Relaxed structures: ScGe2SbTe5

Biaxial strain was applied to ScGe2SbTe5 in the (0001) plane. Positive strain is tensile. Indices refer to the conventional cell of the ordered crystal (P3m1). The atoms and the rest of the lattice relaxed, so that the only stress is the imposed one.

ScGe2SbTe5 (P3m1), -3% biaxial strain in the (0001) plane, relaxed in rev-vdW-DF2 (VASP):
{"group": "P3m1", "cell": {"a": 4.088, "c": 17.47}, "sites": [["Ge", "1b", "1/3", "2/3", 0.1019], ["Ge", "1c", "2/3", "1/3", 0.8969], ["Sb", "1a", 0, 0, 0.6751], ["Sc", "1a", 0, 0, 0.3178], ["Te", "1a", 0, 0, 0.0072], ["Te", "1b", "1/3", "2/3", 0.4105], ["Te", "1b", "1/3", "2/3", 0.8033], ["Te", "1c", "2/3", "1/3", 0.2133], ["Te", "1c", "2/3", "1/3", 0.574]]}
